Relaxed structures: Ca4MgS5

In Ca4MgS5, a fraction x of the S atoms was replaced by Te. Every composition used one cell of 10 atoms with 5 of these sites, and the atoms and the lattice relaxed.

Ca4MgS5 (Immm), relaxed in MS-PBEl (VASP):
{"group": "Immm", "cell": {"a": 3.995, "b": 5.707, "c": 19.998}, "sites": [["Ca", "4i", 0, 0, 0.1967], ["Ca", "4i", 0, 0, 0.4022], ["Mg", "2a", 0, 0, 0], ["S", "2d", 0, 0.5, 0], ["S", "4j", 0, 0.5, 0.2008], ["S", "4j", 0, 0.5, 0.4088]]}

Ca4MgS5 (Immm), relaxed in HISS (our DFT code):
{"group": "Immm", "cell": {"a": 3.944, "b": 5.63, "c": 19.77}, "sites": [["Ca", "4i", 0, 0, 0.1969], ["Ca", "4i", 0, 0, 0.402], ["Mg", "2a", 0, 0, 0], ["S", "2d", 0, 0.5, 0], ["S", "4j", 0, 0.5, 0.2008], ["S", "4j", 0, 0.5, 0.4083]]}

Ca4MgS5 (Immm), relaxed in LDA (CP2K):
{"group": "Immm", "cell": {"a": 3.894, "b": 5.544, "c": 19.483}, "sites": [["Ca", "4i", 0, 0, 0.1973], ["Ca", "4i", 0, 0, 0.4016], ["Mg", "2a", 0, 0, 0], ["S", "2d", 0, 0.5, 0], ["S", "4j", 0, 0.5, 0.2008], ["S", "4j", 0, 0.5, 0.407]]}

Ca4MgTe2S3 (Imm2), unstable to distortion according to a learned potential, relaxed in PBEsol (our DFT code):
{"group": "Imm2", "cell": {"a": 4.071, "b": 5.948, "c": 20.596}, "sites": [["Ca", "2a", 0, 0, 0.2005], ["Ca", "2a", 0, 0, 0.3974], ["Ca", "2a", 0, 0, 0.5833], ["Ca", "2a", 0, 0, 0.8034], ["Mg", "2a", 0, 0, 0.0158], ["S", "2b", 0, 0.5, 0.5958], ["S", "2b", 0, 0.5, 0.799], ["S", "2b", 0, 0.5, 0.9958], ["Te", "2b", 0, 0.5, 0.1949], ["Te", "2b", 0, 0.5, 0.4142]]}

Ca4MgTe2S3 (Imm2), unstable to distortion according to a learned potential, relaxed in r2SCAN (our DFT code):
{"group": "Imm2", "cell": {"a": 4.113, "b": 6.023, "c": 20.828}, "sites": [["Ca", "2a", 0, 0, 0.2004], ["Ca", "2a", 0, 0, 0.3981], ["Ca", "2a", 0, 0, 0.5836], ["Ca", "2a", 0, 0, 0.8035], ["Mg", "2a", 0, 0, 0.0152], ["S", "2b", 0, 0.5, 0.5945], ["S", "2b", 0, 0.5, 0.7991], ["S", "2b", 0, 0.5, 0.9965], ["Te", "2b", 0, 0.5, 0.1952], ["Te", "2b", 0, 0.5, 0.4139]]}

Ca4MgTe2S3 (Imm2), unstable to distortion according to a learned potential, relaxed in MS-PBEl (VASP):
{"group": "Imm2", "cell": {"a": 4.152, "b": 6.098, "c": 21.049}, "sites": [["Ca", "2a", 0, 0, 0.2002], ["Ca", "2a", 0, 0, 0.3982], ["Ca", "2a", 0, 0, 0.5833], ["Ca", "2a", 0, 0, 0.8039], ["Mg", "2a", 0, 0, 0.0152], ["S", "2b", 0, 0.5, 0.5938], ["S", "2b", 0, 0.5, 0.799], ["S", "2b", 0, 0.5, 0.9963], ["Te", "2b", 0, 0.5, 0.1953], ["Te", "2b", 0, 0.5, 0.4148]]}

Ca4MgTe2S3 (Imm2), unstable to distortion according to a learned potential, relaxed in HISS (our DFT code):
{"group": "Imm2", "cell": {"a": 4.107, "b": 6.023, "c": 20.82}, "sites": [["Ca", "2a", 0, 0, 0.2006], ["Ca", "2a", 0, 0, 0.3983], ["Ca", "2a", 0, 0, 0.5833], ["Ca", "2a", 0, 0, 0.8036], ["Mg", "2a", 0, 0, 0.0153], ["S", "2b", 0, 0.5, 0.5941], ["S", "2b", 0, 0.5, 0.7991], ["S", "2b", 0, 0.5, 0.9965], ["Te", "2b", 0, 0.5, 0.1952], ["Te", "2b", 0, 0.5, 0.4141]]}

Ca4MgTe2S3 (Imm2), unstable to distortion according to a learned potential, relaxed in LDA (CP2K):
{"group": "Imm2", "cell": {"a": 4.053, "b": 5.891, "c": 20.448}, "sites": [["Ca", "2a", 0, 0, 0.2007], ["Ca", "2a", 0, 0, 0.3974], ["Ca", "2a", 0, 0, 0.5839], ["Ca", "2a", 0, 0, 0.8027], ["Mg", "2a", 0, 0, 0.0155], ["S", "2b", 0, 0.5, 0.5969], ["S", "2b", 0, 0.5, 0.799], ["S", "2b", 0, 0.5, 0.9959], ["Te", "2b", 0, 0.5, 0.1949], ["Te", "2b", 0, 0.5, 0.413]]}

Ca4MgTe3S2 (Imm2), unstable to distortion according to a learned potential, relaxed in MS-PBEl (VASP):
{"group": "Imm2", "cell": {"a": 4.246, "b": 6.248, "c": 21.553}, "sites": [["Ca", "2a", 0, 0, 0.1987], ["Ca", "2a", 0, 0, 0.4182], ["Ca", "2a", 0, 0, 0.5986], ["Ca", "2a", 0, 0, 0.787], ["Mg", "2a", 0, 0, 0.9967], ["S", "2b", 0, 0.5, 0.0058], ["S", "2b", 0, 0.5, 0.196], ["Te", "2b", 0, 0.5, 0.4046], ["Te", "2b", 0, 0.5, 0.5906], ["Te", "2b", 0, 0.5, 0.804]]}

Ca4MgTe3S2 (Imm2), unstable to distortion according to a learned potential, relaxed in HISS (our DFT code):
{"group": "Imm2", "cell": {"a": 4.203, "b": 6.17, "c": 21.31}, "sites": [["Ca", "2a", 0, 0, 0.199], ["Ca", "2a", 0, 0, 0.418], ["Ca", "2a", 0, 0, 0.5986], ["Ca", "2a", 0, 0, 0.7868], ["Mg", "2a", 0, 0, 0.9967], ["S", "2b", 0, 0.5, 0.0056], ["S", "2b", 0, 0.5, 0.196], ["Te", "2b", 0, 0.5, 0.4041], ["Te", "2b", 0, 0.5, 0.5913], ["Te", "2b", 0, 0.5, 0.8039]]}

Ca4MgTe3S2 (Imm2), unstable to distortion according to a learned potential, relaxed in LDA (CP2K):
{"group": "Imm2", "cell": {"a": 4.146, "b": 6.026, "c": 20.925}, "sites": [["Ca", "2a", 0, 0, 0.2], ["Ca", "2a", 0, 0, 0.4174], ["Ca", "2a", 0, 0, 0.5991], ["Ca", "2a", 0, 0, 0.7863], ["Mg", "2a", 0, 0, 0.9965], ["S", "2b", 0, 0.5, 0.0057], ["S", "2b", 0, 0.5, 0.1958], ["Te", "2b", 0, 0.5, 0.4015], ["Te", "2b", 0, 0.5, 0.5931], ["Te", "2b", 0, 0.5, 0.8046]]}

Ca4MgTe4S (Immm), unstable to distortion according to a learned potential, relaxed in MS-PBEl (VASP):
{"group": "Immm", "cell": {"a": 4.328, "b": 6.372, "c": 22.124}, "sites": [["Ca", "4i", 0, 0, 0.1994], ["Ca", "4i", 0, 0, 0.4138], ["Mg", "2a", 0, 0, 0], ["S", "2d", 0, 0.5, 0], ["Te", "4j", 0, 0.5, 0.1956], ["Te", "4j", 0, 0.5, 0.4099]]}

Ca4MgTe4S (Immm), unstable to distortion according to a learned potential, relaxed in HISS (our DFT code):
{"group": "Immm", "cell": {"a": 4.284, "b": 6.297, "c": 21.871}, "sites": [["Ca", "4i", 0, 0, 0.1997], ["Ca", "4i", 0, 0, 0.4138], ["Mg", "2a", 0, 0, 0], ["S", "2d", 0, 0.5, 0], ["Te", "4j", 0, 0.5, 0.1955], ["Te", "4j", 0, 0.5, 0.4093]]}

Ca4MgTe4S (Immm), unstable to distortion according to a learned potential, relaxed in LDA (CP2K):
{"group": "Immm", "cell": {"a": 4.223, "b": 6.143, "c": 21.428}, "sites": [["Ca", "4i", 0, 0, 0.2007], ["Ca", "4i", 0, 0, 0.4131], ["Mg", "2a", 0, 0, 0], ["S", "2d", 0, 0.5, 0], ["Te", "4j", 0, 0.5, 0.1952], ["Te", "4j", 0, 0.5, 0.4069]]}

Ca4MgTe5 (Immm), relaxed in MS-PBEl (VASP):
{"group": "Immm", "cell": {"a": 4.484, "b": 6.401, "c": 22.494}, "sites": [["Ca", "4i", 0, 0, 0.196], ["Ca", "4i", 0, 0, 0.4013], ["Mg", "2a", 0, 0, 0], ["Te", "2d", 0, 0.5, 0], ["Te", "4j", 0, 0.5, 0.2012], ["Te", "4j", 0, 0.5, 0.4088]]}

Ca4MgTe5 (Immm), relaxed in HISS (our DFT code):
{"group": "Immm", "cell": {"a": 4.439, "b": 6.33, "c": 22.258}, "sites": [["Ca", "4i", 0, 0, 0.1968], ["Ca", "4i", 0, 0, 0.4012], ["Mg", "2a", 0, 0, 0], ["Te", "2d", 0, 0.5, 0], ["Te", "4j", 0, 0.5, 0.201], ["Te", "4j", 0, 0.5, 0.4079]]}

Ca4MgTe5 (Immm), relaxed in LDA (CP2K):
{"group": "Immm", "cell": {"a": 4.36, "b": 6.195, "c": 21.808}, "sites": [["Ca", "4i", 0, 0, 0.1979], ["Ca", "4i", 0, 0, 0.4007], ["Mg", "2a", 0, 0, 0], ["Te", "2d", 0, 0.5, 0], ["Te", "4j", 0, 0.5, 0.2008], ["Te", "4j", 0, 0.5, 0.4057]]}
